Relaxed structures: LaB4C4

Biaxial strain was applied to LaB4C4 in the (0001) plane. Positive strain is tensile. The atoms and the rest of the lattice relaxed, so that the only stress is the imposed one.

LaB4C4 (P-6m2), relaxed in LDA (GPAW):
{"group": "P-6m2", "cell": {"a": 5.352, "c": 4.547}, "sites": [["B", "1d", "1/3", "2/3", 0.5], ["B", "3k", 0.3386, 0.1693, 0.5], ["C", "1f", "2/3", "1/3", 0.5], ["C", "3k", 0.166, 0.3321, 0.5], ["La", "1a", 0, 0, 0]]}

LaB4C4 (P-6m2), relaxed in MS1 (VASP):
{"group": "P-6m2", "cell": {"a": 5.409, "c": 4.628}, "sites": [["B", "1d", "1/3", "2/3", 0.5], ["B", "3k", 0.3372, 0.1686, 0.5], ["C", "1f", "2/3", "1/3", 0.5], ["C", "3k", 0.166, 0.3319, 0.5], ["La", "1a", 0, 0, 0]]}

LaB4C4 (P-6m2), -1.2% biaxial strain in the (0001) plane, relaxed in r2SCAN (VASP):
{"group": "P-6m2", "cell": {"a": 5.331, "c": 4.653}, "sites": [["B", "1d", "1/3", "2/3", 0.5], ["B", "3k", 0.3384, 0.1692, 0.5], ["C", "1f", "2/3", "1/3", 0.5], ["C", "3k", 0.166, 0.332, 0.5], ["La", "1a", 0, 0, 0]]}

LaB4C4 (P-6m2), -1.2% biaxial strain in the (0001) plane, relaxed in PBEsol (Quantum ESPRESSO):
{"group": "P-6m2", "cell": {"a": 5.325, "c": 4.592}, "sites": [["B", "1d", "1/3", "2/3", 0.5], ["B", "3k", 0.3384, 0.1692, 0.5], ["C", "1f", "2/3", "1/3", 0.5], ["C", "3k", 0.166, 0.3321, 0.5], ["La", "1a", 0, 0, 0]]}

LaB4C4 (P-6m2), -1.2% biaxial strain in the (0001) plane, relaxed in LDA (GPAW):
{"group": "P-6m2", "cell": {"a": 5.288, "c": 4.56}, "sites": [["B", "1d", "1/3", "2/3", 0.5], ["B", "3k", 0.3383, 0.1691, 0.5], ["C", "1f", "2/3", "1/3", 0.5], ["C", "3k", 0.166, 0.3321, 0.5], ["La", "1a", 0, 0, 0]]}

LaB4C4 (P-6m2), -1.2% biaxial strain in the (0001) plane, relaxed in MS1 (VASP):
{"group": "P-6m2", "cell": {"a": 5.344, "c": 4.639}, "sites": [["B", "1d", "1/3", "2/3", 0.5], ["B", "3k", 0.3371, 0.1685, 0.5], ["C", "1f", "2/3", "1/3", 0.5], ["C", "3k", 0.166, 0.3319, 0.5], ["La", "1a", 0, 0, 0]]}

LaB4C4 (P-6m2), -1.2% biaxial strain in the (0001) plane, relaxed in MS2 (GPAW):
{"group": "P-6m2", "cell": {"a": 5.331, "c": 4.618}, "sites": [["B", "1d", "1/3", "2/3", 0.5], ["B", "3k", 0.3373, 0.1686, 0.5], ["C", "1f", "2/3", "1/3", 0.5], ["C", "3k", 0.166, 0.3321, 0.5], ["La", "1a", 0, 0, 0]]}

LaB4C4 (P-6m2), +1.2% biaxial strain in the (0001) plane, relaxed in r2SCAN (VASP):
{"group": "P-6m2", "cell": {"a": 5.461, "c": 4.629}, "sites": [["B", "1d", "1/3", "2/3", 0.5], ["B", "3k", 0.3389, 0.1695, 0.5], ["C", "1f", "2/3", "1/3", 0.5], ["C", "3k", 0.166, 0.332, 0.5], ["La", "1a", 0, 0, 0]]}

LaB4C4 (P-6m2), +1.2% biaxial strain in the (0001) plane, relaxed in PBEsol (Quantum ESPRESSO):
{"group": "P-6m2", "cell": {"a": 5.454, "c": 4.566}, "sites": [["B", "1d", "1/3", "2/3", 0.5], ["B", "3k", 0.339, 0.1695, 0.5], ["C", "1f", "2/3", "1/3", 0.5], ["C", "3k", 0.166, 0.3321, 0.5], ["La", "1a", 0, 0, 0]]}

LaB4C4 (P-6m2), +1.2% biaxial strain in the (0001) plane, relaxed in LDA (GPAW):
{"group": "P-6m2", "cell": {"a": 5.417, "c": 4.532}, "sites": [["B", "1d", "1/3", "2/3", 0.5], ["B", "3k", 0.3389, 0.1695, 0.5], ["C", "1f", "2/3", "1/3", 0.5], ["C", "3k", 0.166, 0.3321, 0.5], ["La", "1a", 0, 0, 0]]}

LaB4C4 (P-6m2), +1.2% biaxial strain in the (0001) plane, relaxed in MS1 (VASP):
{"group": "P-6m2", "cell": {"a": 5.474, "c": 4.614}, "sites": [["B", "1d", "1/3", "2/3", 0.5], ["B", "3k", 0.3375, 0.1688, 0.5], ["C", "1f", "2/3", "1/3", 0.5], ["C", "3k", 0.166, 0.332, 0.5], ["La", "1a", 0, 0, 0]]}

LaB4C4 (P-6m2), +1.2% biaxial strain in the (0001) plane, relaxed in MS2 (GPAW):
{"group": "P-6m2", "cell": {"a": 5.461, "c": 4.59}, "sites": [["B", "1d", "1/3", "2/3", 0.5], ["B", "3k", 0.3377, 0.1688, 0.5], ["C", "1f", "2/3", "1/3", 0.5], ["C", "3k", 0.166, 0.3321, 0.5], ["La", "1a", 0, 0, 0]]}

LaB4C4 (P-6m2), +2.4% biaxial strain in the (0001) plane, relaxed in r2SCAN (VASP):
{"group": "P-6m2", "cell": {"a": 5.525, "c": 4.614}, "sites": [["B", "1d", "1/3", "2/3", 0.5], ["B", "3k", 0.3392, 0.1696, 0.5], ["C", "1f", "2/3", "1/3", 0.5], ["C", "3k", 0.166, 0.332, 0.5], ["La", "1a", 0, 0, 0]]}

LaB4C4 (P-6m2), +2.4% biaxial strain in the (0001) plane, relaxed in PBEsol (Quantum ESPRESSO):
{"group": "P-6m2", "cell": {"a": 5.519, "c": 4.551}, "sites": [["B", "1d", "1/3", "2/3", 0.5], ["B", "3k", 0.3393, 0.1696, 0.5], ["C", "1f", "2/3", "1/3", 0.5], ["C", "3k", 0.1661, 0.3321, 0.5], ["La", "1a", 0, 0, 0]]}

LaB4C4 (P-6m2), +2.4% biaxial strain in the (0001) plane, relaxed in LDA (GPAW):
{"group": "P-6m2", "cell": {"a": 5.481, "c": 4.516}, "sites": [["B", "1d", "1/3", "2/3", 0.5], ["B", "3k", 0.3393, 0.1696, 0.5], ["C", "1f", "2/3", "1/3", 0.5], ["C", "3k", 0.1661, 0.3321, 0.5], ["La", "1a", 0, 0, 0]]}

LaB4C4 (P-6m2), +2.4% biaxial strain in the (0001) plane, relaxed in MS1 (VASP):
{"group": "P-6m2", "cell": {"a": 5.539, "c": 4.599}, "sites": [["B", "1d", "1/3", "2/3", 0.5], ["B", "3k", 0.3378, 0.1689, 0.5], ["C", "1f", "2/3", "1/3", 0.5], ["C", "3k", 0.166, 0.332, 0.5], ["La", "1a", 0, 0, 0]]}

LaB4C4 (P-6m2), +2.4% biaxial strain in the (0001) plane, relaxed in MS2 (GPAW):
{"group": "P-6m2", "cell": {"a": 5.525, "c": 4.576}, "sites": [["B", "1d", "1/3", "2/3", 0.5], ["B", "3k", 0.3379, 0.169, 0.5], ["C", "1f", "2/3", "1/3", 0.5], ["C", "3k", 0.1661, 0.3321, 0.5], ["La", "1a", 0, 0, 0]]}

LaB4C4 (P-6m2), +2.4% biaxial strain in the (0001) plane, other dimensions held, relaxed in r2SCAN (VASP):
{"group": "P-6m2", "cell": {"a": 5.525, "c": 4.642}, "sites": [["B", "1d", "1/3", "2/3", 0.5], ["B", "3k", 0.339, 0.1695, 0.5], ["C", "1f", "2/3", "1/3", 0.5], ["C", "3k", 0.1659, 0.3319, 0.5], ["La", "1a", 0, 0, 0]]}

LaB4C4 (P-6m2), +2.4% biaxial strain in the (0001) plane, other dimensions held, relaxed in PBEsol (Quantum ESPRESSO):
{"group": "P-6m2", "cell": {"a": 5.519, "c": 4.58}, "sites": [["B", "1d", "1/3", "2/3", 0.5], ["B", "3k", 0.3391, 0.1695, 0.5], ["C", "1f", "2/3", "1/3", 0.5], ["C", "3k", 0.166, 0.332, 0.5], ["La", "1a", 0, 0, 0]]}

LaB4C4 (P-6m2), +2.4% biaxial strain in the (0001) plane, other dimensions held, relaxed in LDA (GPAW):
{"group": "P-6m2", "cell": {"a": 5.481, "c": 4.547}, "sites": [["B", "1d", "1/3", "2/3", 0.5], ["B", "3k", 0.3391, 0.1695, 0.5], ["C", "1f", "2/3", "1/3", 0.5], ["C", "3k", 0.166, 0.332, 0.5], ["La", "1a", 0, 0, 0]]}

LaB4C4 (P-6m2), +2.4% biaxial strain in the (0001) plane, other dimensions held, relaxed in MS1 (VASP):
{"group": "P-6m2", "cell": {"a": 5.539, "c": 4.628}, "sites": [["B", "1d", "1/3", "2/3", 0.5], ["B", "3k", 0.3375, 0.1688, 0.5], ["C", "1f", "2/3", "1/3", 0.5], ["C", "3k", 0.1659, 0.3319, 0.5], ["La", "1a", 0, 0, 0]]}

LaB4C4 (P-6m2), +2.4% biaxial strain in the (0001) plane, other dimensions held, relaxed in MS2 (GPAW):
{"group": "P-6m2", "cell": {"a": 5.525, "c": 4.604}, "sites": [["B", "1d", "1/3", "2/3", 0.5], ["B", "3k", 0.3377, 0.1689, 0.5], ["C", "1f", "2/3", "1/3", 0.5], ["C", "3k", 0.166, 0.332, 0.5], ["La", "1a", 0, 0, 0]]}
